Relaxed structures from a DFT study of interstitial Cu in Ta3N5 (Cmcm)

They can include metastable forms and reference structures, such as a clean host or a free molecule. Learned potentials proposed many of the starting structures, and made any amorphous part.

A periodic cell (CuN50Ta30, charge +2, net moment 1 μB), relaxed in DD-RSH-CAM:
81
Lattice="0 -10.2616 0 0 0 10.2984 -9.6807 -5.1308 0" pbc="T T T"
Ta -7.821 -11.69 0.564
Ta -3.793 -11.686 0.559
Ta -9.665 -6.494 0.615
Ta -5.808 -6.511 0.628
Ta -1.952 -6.497 0.615
N -7.753 -7.116 0.772
N -3.874 -7.111 0.77
N -0.03 -7.117 0.762
N -1.913 -1.992 0.763
N -5.809 -12.035 0.856
N -7.703 -9.792 1.227
N -3.921 -9.792 1.227
N -0.005 -9.78 1.21
N -1.942 -4.651 1.208
N -5.811 -4.611 1.174
Cu -5.812 -10.03 1.52
N -5.813 -7.684 2.528
N -7.758 -12.728 2.562
Ta -0.001 -8.27 2.586
Ta -7.819 -8.212 2.61
Ta -3.822 -8.212 2.611
N -1.92 -7.561 2.58
Ta -5.822 -3.133 2.596
Ta -1.963 -3.14 2.584
N -3.866 -2.46 2.567
N -0.026 -2.422 2.583
N -7.746 -9.782 3.922
N -3.875 -9.781 3.923
N -0.013 -9.783 3.941
N -5.809 -4.663 3.927
N -1.926 -4.653 3.938
N -5.814 -12.25 4.37
N -7.747 -7.105 4.37
N -3.877 -7.103 4.37
N -0.002 -7.114 4.389
N -1.944 -1.986 4.391
Ta -7.755 -11.638 4.525
Ta -3.867 -11.641 4.524
Ta -1.921 -6.495 4.545
Ta -0.019 -1.368 4.542
Ta -5.81 -6.501 4.557
Ta -7.749 -8.895 5.758
Ta -3.873 -8.895 5.757
Ta -0.002 -8.887 5.77
Ta -5.811 -3.755 5.762
Ta -1.937 -3.757 5.769
N -7.742 -13.41 5.914
N -9.677 -8.279 5.917
N -5.809 -8.282 5.914
N -1.94 -8.279 5.92
N -3.875 -3.148 5.912
N -7.742 -10.743 6.353
N -3.883 -10.742 6.353
N -5.813 -5.62 6.36
N -1.936 -5.612 6.37
N -0.008 -0.48 6.368
N -9.675 -12.954 7.729
N -5.809 -12.947 7.718
Ta -7.737 -12.257 7.703
Ta -3.864 -12.258 7.7
N -7.742 -7.84 7.734
N -3.876 -7.839 7.734
Ta -5.802 -7.153 7.712
Ta -1.914 -7.138 7.714
N -1.942 -2.695 7.725
Ta -0.008 -2.007 7.712
N -7.817 -10.732 9.067
N -3.797 -10.732 9.066
N -9.665 -5.615 9.076
N -5.812 -5.616 9.064
N -1.953 -5.613 9.077
N -1.931 -8.288 9.532
N -0.009 -3.155 9.53
N -7.731 -13.388 9.56
Ta -7.78 -8.87 9.622
Ta -3.85 -8.869 9.622
N -5.81 -8.277 9.56
Ta -5.815 -3.8 9.63
N -3.889 -3.125 9.556
Ta -0.01 -8.903 9.671
Ta -1.94 -3.77 9.672

A periodic cell (CuN50Ta30, charge +1), relaxed in DD-RSH-CAM:
81
Lattice="0 -10.2616 0 0 0 10.2984 -9.6807 -5.1308 0" pbc="T T T"
Ta -7.79 -11.69 0.583
Ta -3.826 -11.685 0.58
Ta -9.672 -6.503 0.616
Ta -5.809 -6.498 0.622
Ta -1.945 -6.502 0.616
N -5.811 -12.188 0.778
N -7.747 -7.121 0.762
N -3.879 -7.121 0.76
N -0.025 -7.121 0.763
N -1.92 -1.995 0.763
N -7.757 -9.793 1.232
N -3.871 -9.791 1.233
N -0.007 -9.785 1.211
N -1.942 -4.655 1.214
N -5.811 -4.636 1.202
Cu -5.815 -10.095 1.49
N -7.756 -12.713 2.563
Ta -0.013 -8.261 2.579
Ta -7.784 -8.222 2.592
Ta -3.861 -8.219 2.592
N -1.939 -7.56 2.575
N -5.814 -7.535 2.58
Ta -5.824 -3.133 2.586
Ta -1.955 -3.13 2.58
N -3.873 -2.448 2.566
N -0.01 -2.427 2.58
N -7.738 -9.775 3.927
N -3.882 -9.773 3.927
N -0.008 -9.781 3.935
N -1.93 -4.65 3.935
N -5.81 -4.65 3.932
N -5.814 -12.236 4.37
N -7.756 -7.108 4.387
N -3.871 -7.105 4.386
N -0.002 -7.11 4.378
N -1.945 -1.98 4.381
Ta -7.749 -11.629 4.531
Ta -3.874 -11.63 4.528
Ta -5.811 -6.504 4.532
Ta -1.928 -6.498 4.541
Ta -0.013 -1.368 4.539
Ta -7.748 -8.887 5.761
Ta -3.873 -8.887 5.761
Ta -0.001 -8.889 5.765
Ta -5.811 -3.756 5.765
Ta -1.939 -3.755 5.765
N -7.744 -13.407 5.913
N -5.808 -8.273 5.916
N -1.935 -8.28 5.916
N -3.874 -3.145 5.913
N 0 -3.149 5.915
N -7.75 -10.741 6.358
N -3.874 -10.739 6.359
N -5.813 -5.606 6.366
N -1.938 -5.607 6.367
N -0.006 -0.478 6.369
N -9.678 -12.952 7.725
N -5.807 -12.949 7.726
Ta -7.736 -12.263 7.712
Ta -3.86 -12.264 7.709
N -7.746 -7.832 7.727
N -3.87 -7.83 7.73
Ta -9.679 -7.138 7.717
Ta -5.8 -7.141 7.714
Ta -1.918 -7.137 7.715
N -1.936 -2.694 7.724
N -7.775 -10.74 9.074
N -3.839 -10.74 9.075
N -9.675 -5.616 9.078
N -5.81 -5.604 9.072
N -1.939 -5.617 9.077
N -7.747 -13.405 9.541
N -5.81 -8.276 9.528
N -1.938 -8.29 9.529
N 0 -3.158 9.529
N -3.87 -3.144 9.539
Ta -7.764 -8.882 9.648
Ta -3.864 -8.879 9.646
Ta -0.013 -8.9 9.67
Ta -5.814 -3.772 9.659
Ta -1.934 -3.772 9.673

A periodic cell (CuN50Ta30, charge +3), relaxed in HSE06:
81
Lattice="0 -10.2616 0 0 0 10.2984 -9.6807 -5.1308 0" pbc="T T T"
Ta -7.74 -11.672 0.619
Ta -3.858 -11.717 0.617
Ta -9.659 -6.536 0.617
Ta -5.803 -6.513 0.6
Ta -1.915 -6.516 0.597
N -5.802 -12.282 0.761
N 0 -7.15 0.761
N -7.724 -7.148 0.765
N -3.862 -7.136 0.769
N -1.919 -2.018 0.763
N -9.667 -14.945 1.222
N -7.744 -9.816 1.218
N -3.867 -9.813 1.225
N -5.774 -4.681 1.208
N -1.951 -4.68 1.205
N -3.864 -2.465 2.546
Ta -9.657 -13.43 2.561
N -7.73 -12.74 2.582
Ta -7.763 -8.297 2.559
Ta -3.871 -8.243 2.568
N -9.68 -7.607 2.582
N -5.803 -7.58 2.583
N -1.924 -7.576 2.583
Ta -5.818 -3.175 2.554
Ta -1.925 -3.176 2.55
N -7.692 -9.816 3.928
N -3.849 -9.781 3.895
N -0.018 -9.817 3.932
N -5.88 -4.704 3.924
N -1.837 -4.703 3.92
N -9.66 -12.268 4.391
N -5.762 -12.311 4.408
Ta -3.859 -11.593 4.412
N -3.863 -7.165 4.4
N -7.743 -7.139 4.39
Ta -5.832 -6.569 4.441
Ta -1.881 -6.567 4.436
N -1.966 -2.052 4.414
Ta -7.724 -11.658 4.531
Ta -9.674 -6.533 4.524
Ta -5.867 -3.746 5.722
Ta -1.852 -3.745 5.721
Ta -7.719 -8.936 5.761
Ta -3.86 -8.91 5.762
Ta 0 -8.932 5.765
N -7.752 -13.44 5.918
N -9.643 -8.316 5.913
N -5.792 -8.319 5.937
N -1.921 -8.313 5.94
N -3.862 -3.589 6.068
N -3.869 -10.851 6.274
N -7.737 -10.782 6.358
N -9.674 -5.65 6.353
N -5.735 -5.631 6.386
N -1.993 -5.63 6.384
Cu -3.86 -5.522 6.636
N -3.857 -7.475 7.544
N -9.632 -13.01 7.74
N -5.791 -12.958 7.716
Ta -7.707 -12.285 7.734
N -7.763 -7.873 7.729
Ta -9.674 -7.154 7.729
N -1.924 -2.692 7.709
Ta -3.848 -12.253 7.774
Ta -5.878 -7.194 7.769
Ta -1.829 -7.195 7.768
N -7.736 -10.772 9.091
N -3.85 -10.748 9.072
N -9.657 -5.645 9.086
N -5.843 -5.636 9.075
N -1.874 -5.634 9.073
N -7.73 -13.444 9.544
N -9.668 -8.312 9.541
N -5.768 -8.33 9.492
N -1.949 -8.328 9.494
N -3.858 -3.154 9.537
Ta -9.653 -14.061 9.684
Ta -7.749 -8.927 9.687
Ta -5.815 -3.773 9.671
Ta -1.909 -3.773 9.67
Ta -3.861 -8.936 9.797

A periodic cell (CuN50Ta30, charge +3), relaxed in DD-RSH-CAM:
81
Lattice="0 -10.2616 0 0 0 10.2984 -9.6807 -5.1308 0" pbc="T T T"
Ta -7.737 -11.666 0.617
Ta -3.86 -11.72 0.62
Ta -9.662 -6.537 0.617
Ta -5.805 -6.516 0.601
Ta -1.912 -6.519 0.598
N -9.678 -12.28 0.762
N -5.803 -12.28 0.762
N -7.726 -7.15 0.768
N -3.862 -7.137 0.77
N -1.921 -2.017 0.764
N -9.663 -14.946 1.218
N -7.743 -9.813 1.221
N -3.868 -9.815 1.228
N -5.766 -4.682 1.204
N -1.958 -4.683 1.204
Ta -1.928 -3.18 2.549
N -3.865 -2.464 2.547
Ta -9.656 -13.432 2.557
N -7.729 -12.743 2.579
Ta -7.766 -8.298 2.561
Ta -3.872 -8.24 2.568
N -5.804 -7.576 2.587
N -1.924 -7.574 2.586
Ta -5.818 -3.178 2.552
N -0.002 -2.48 2.585
N -7.691 -9.819 3.928
N -3.848 -9.772 3.897
N -0.021 -9.816 3.927
N -5.893 -4.705 3.921
N -1.828 -4.704 3.919
N -9.655 -12.275 4.389
N -5.758 -12.315 4.411
Ta -3.858 -11.583 4.407
N -3.864 -7.156 4.407
N -7.749 -7.142 4.391
Ta -5.842 -6.57 4.441
Ta -1.874 -6.57 4.434
N -1.968 -2.054 4.418
Ta -7.722 -11.659 4.529
Ta -9.675 -6.527 4.525
Ta -5.873 -3.751 5.721
Ta -1.849 -3.748 5.72
Ta -9.679 -14.067 5.764
Ta -7.721 -8.932 5.762
Ta -3.858 -8.903 5.766
N -7.755 -13.439 5.919
N -9.642 -8.313 5.915
N -5.793 -8.32 5.936
N -1.916 -8.312 5.938
N -3.862 -3.619 6.074
N -3.869 -10.851 6.27
N -7.74 -10.78 6.354
N -9.67 -5.652 6.355
N -5.74 -5.631 6.385
N -1.988 -5.629 6.383
Cu -3.861 -5.528 6.642
N -3.857 -7.468 7.542
N -9.628 -13.012 7.737
N -5.79 -12.952 7.712
Ta -7.704 -12.281 7.73
N -7.765 -7.874 7.73
Ta -9.674 -7.15 7.731
N -1.923 -2.685 7.706
Ta -3.847 -12.246 7.777
Ta -5.881 -7.195 7.77
Ta -1.823 -7.198 7.768
N -7.736 -10.771 9.087
N -3.85 -10.751 9.073
N -9.658 -5.642 9.089
N -5.854 -5.633 9.077
N -1.863 -5.633 9.074
N -7.729 -13.44 9.542
N -9.667 -8.311 9.54
N -5.766 -8.33 9.492
N -1.951 -8.327 9.493
N -3.856 -3.156 9.536
Ta -9.655 -14.058 9.681
Ta -7.749 -8.931 9.686
Ta -5.816 -3.769 9.668
Ta -1.906 -3.771 9.669
Ta -3.86 -8.937 9.803

A periodic cell (CuN50Ta30, charge +2, atomic moments summing to 0.8 μB), relaxed in r2SCAN:
81
Lattice="0 -10.2616 0 0 0 10.2984 -9.6807 -5.1308 0" pbc="T T T"
Ta -7.742 -11.629 0.621
Ta -3.869 -11.644 0.616
Ta -9.677 -6.501 0.622
Ta -5.808 -6.497 0.613
Ta -1.929 -6.497 0.614
N -5.807 -12.234 0.756
N -7.743 -7.098 0.764
N -3.871 -7.102 0.763
N 0 -7.099 0.759
N -1.937 -1.972 0.756
N -9.674 -14.911 1.23
N -7.748 -9.778 1.232
N -3.87 -9.779 1.223
N -5.803 -4.647 1.212
N -1.936 -4.647 1.211
Ta -9.675 -13.379 2.563
N -7.744 -12.691 2.578
Ta -7.769 -8.246 2.564
Ta -3.882 -8.235 2.557
N -5.812 -7.55 2.583
N -1.937 -7.546 2.579
Ta -5.822 -3.127 2.551
Ta -1.944 -3.127 2.552
N -3.876 -2.439 2.567
N -0.009 -2.429 2.583
N -7.725 -9.773 3.924
N -3.865 -9.78 3.903
N -0.015 -9.771 3.921
N -5.874 -4.655 3.913
N -1.873 -4.653 3.911
N -5.799 -12.256 4.407
N -7.746 -7.088 4.389
N -3.874 -7.125 4.394
N -0.001 -7.092 4.389
N -1.948 -1.993 4.41
Ta -7.747 -11.618 4.522
Ta -3.87 -11.598 4.471
Ta -9.673 -6.484 4.519
Ta -5.824 -6.516 4.473
Ta -1.915 -6.514 4.469
Ta -5.874 -3.712 5.722
Ta -1.863 -3.708 5.723
Ta -7.722 -8.892 5.768
Ta -3.867 -8.894 5.777
Ta -0.015 -8.895 5.771
N -7.767 -13.411 5.911
N -9.645 -8.283 5.909
N -5.795 -8.279 5.915
N -1.934 -8.276 5.918
N -3.868 -3.338 5.975
N -3.875 -10.79 6.326
N -7.735 -10.742 6.366
N -5.743 -5.606 6.391
N -1.985 -5.605 6.388
N -0.006 -0.483 6.368
Cu -3.86 -5.31 6.628
N -9.664 -12.972 7.731
N -5.808 -12.941 7.711
Ta -7.726 -12.264 7.734
Ta -3.856 -12.26 7.748
N -7.744 -7.833 7.729
N -3.865 -7.805 7.708
Ta -9.668 -7.132 7.738
N -1.921 -2.678 7.707
Ta -5.829 -7.185 7.763
Ta -1.89 -7.187 7.766
N -7.752 -10.741 9.076
N -3.869 -10.735 9.068
N -9.667 -5.611 9.08
N -5.8 -5.616 9.065
N -1.943 -5.616 9.061
N -7.738 -13.418 9.542
N -9.68 -8.29 9.54
N -5.806 -8.3 9.541
N -1.931 -8.299 9.541
N -3.868 -3.153 9.527
Ta -9.665 -14.025 9.689
Ta -7.759 -8.898 9.692
Ta -3.872 -8.893 9.704
Ta -5.814 -3.755 9.667
Ta -1.929 -3.756 9.667
